Relaxed structures: RhPtNiGa

Biaxial strain was applied to RhPtNiGa in the (110) plane. Positive strain is tensile. The atoms and the rest of the lattice relaxed, so that the only stress is the imposed one.

RhPtNiGa (F-43m), spin-polarized, relaxed in LDA (our DFT code):
{"group": "F-43m", "cell": {"a": 5.896}, "sites": [["Ga", "4b", 0, 0, 0.5], ["Ni", "4a", 0, 0, 0], ["Pt", "4c", 0.25, 0.25, 0.25], ["Rh", "4d", 0.25, 0.25, 0.75]]}

RhPtNiGa (F-43m), +0.75% biaxial strain in the (110) plane, spin-polarized, relaxed in PBEsol (VASP):
{"group": "Imm2", "cell": {"a": 4.176, "b": 4.237, "c": 5.992}, "sites": [["Ga", "2a", 0, 0, 0.4997], ["Ni", "2a", 0, 0, 0.0004], ["Pt", "2b", 0, 0.5, 0.2495], ["Rh", "2b", 0, 0.5, 0.7505]]}

RhPtNiGa (F-43m), +0.75% biaxial strain in the (110) plane, spin-polarized, relaxed in LDA (our DFT code):
{"group": "Imm2", "cell": {"a": 4.139, "b": 4.2, "c": 5.94}, "sites": [["Ga", "2a", 0, 0, 0.4997], ["Ni", "2a", 0, 0, 0.0004], ["Pt", "2b", 0, 0.5, 0.2495], ["Rh", "2b", 0, 0.5, 0.7504]]}

RhPtNiGa (F-43m), +0.75% biaxial strain in the (110) plane, spin-polarized, relaxed in r2SCAN (our DFT code):
{"group": "Imm2", "cell": {"a": 4.201, "b": 4.258, "c": 6.021}, "sites": [["Ga", "2a", 0, 0, 0.4995], ["Ni", "2a", 0, 0, 0.0001], ["Pt", "2b", 0, 0.5, 0.2472], ["Rh", "2b", 0, 0.5, 0.7532]]}

RhPtNiGa (F-43m), +1.5% biaxial strain in the (110) plane, spin-polarized, relaxed in PBEsol (VASP):
{"group": "Imm2", "cell": {"a": 4.146, "b": 4.269, "c": 6.037}, "sites": [["Ga", "2a", 0, 0, 0.4994], ["Ni", "2a", 0, 0, 0.0007], ["Pt", "2b", 0, 0.5, 0.2489], ["Rh", "2b", 0, 0.5, 0.751]]}

RhPtNiGa (F-43m), +1.5% biaxial strain in the (110) plane, spin-polarized, relaxed in LDA (our DFT code):
{"group": "Imm2", "cell": {"a": 4.108, "b": 4.232, "c": 5.984}, "sites": [["Ga", "2a", 0, 0, 0.4993], ["Ni", "2a", 0, 0, 0.0008], ["Pt", "2b", 0, 0.5, 0.2489], ["Rh", "2b", 0, 0.5, 0.751]]}

RhPtNiGa (F-43m), +1.5% biaxial strain in the (110) plane, spin-polarized, relaxed in r2SCAN (our DFT code):
{"group": "Imm2", "cell": {"a": 4.171, "b": 4.289, "c": 6.066}, "sites": [["Ga", "2a", 0, 0, 0.4992], ["Ni", "2a", 0, 0, 0.0004], ["Pt", "2b", 0, 0.5, 0.2465], ["Rh", "2b", 0, 0.5, 0.754]]}

RhPtNiGa (F-43m), +2.25% biaxial strain in the (110) plane, spin-polarized, relaxed in PBEsol (VASP):
{"group": "Imm2", "cell": {"a": 4.116, "b": 4.3, "c": 6.081}, "sites": [["Ga", "2a", 0, 0, 0.5009], ["Ni", "2a", 0, 0, 0.999], ["Pt", "2b", 0, 0.5, 0.7518], ["Rh", "2b", 0, 0.5, 0.2483]]}

RhPtNiGa (F-43m), +2.25% biaxial strain in the (110) plane, spin-polarized, relaxed in LDA (our DFT code):
{"group": "Imm2", "cell": {"a": 4.077, "b": 4.263, "c": 6.028}, "sites": [["Ga", "2a", 0, 0, 0.499], ["Ni", "2a", 0, 0, 0.0011], ["Pt", "2b", 0, 0.5, 0.2482], ["Rh", "2b", 0, 0.5, 0.7517]]}

RhPtNiGa (F-43m), +2.25% biaxial strain in the (110) plane, spin-polarized, relaxed in r2SCAN (our DFT code):
{"group": "Imm2", "cell": {"a": 4.141, "b": 4.321, "c": 6.111}, "sites": [["Ga", "2a", 0, 0, 0.5011], ["Ni", "2a", 0, 0, 0.9994], ["Pt", "2b", 0, 0.5, 0.7543], ["Rh", "2b", 0, 0.5, 0.2452]]}

RhPtNiGa (F-43m), +2.25% biaxial strain in the (110) plane, other dimensions held, spin-polarized, relaxed in PBEsol (VASP):
{"group": "Imm2", "cell": {"a": 4.206, "b": 4.3, "c": 6.081}, "sites": [["Ga", "2a", 0, 0, 0.5005], ["Ni", "2a", 0, 0, 0.9995], ["Pt", "2b", 0, 0.5, 0.751], ["Rh", "2b", 0, 0.5, 0.249]]}

RhPtNiGa (F-43m), +2.25% biaxial strain in the (110) plane, other dimensions held, spin-polarized, relaxed in LDA (our DFT code):
{"group": "Imm2", "cell": {"a": 4.169, "b": 4.263, "c": 6.028}, "sites": [["Ga", "2a", 0, 0, 0.4995], ["Ni", "2a", 0, 0, 0.0006], ["Pt", "2b", 0, 0.5, 0.249], ["Rh", "2b", 0, 0.5, 0.7509]]}

RhPtNiGa (F-43m), +2.25% biaxial strain in the (110) plane, other dimensions held, spin-polarized, relaxed in r2SCAN (our DFT code):
{"group": "Imm2", "cell": {"a": 4.226, "b": 4.321, "c": 6.111}, "sites": [["Ga", "2a", 0, 0, 0.5007], ["Ni", "2a", 0, 0, 0.9999], ["Pt", "2b", 0, 0.5, 0.754], ["Rh", "2b", 0, 0.5, 0.2454]]}
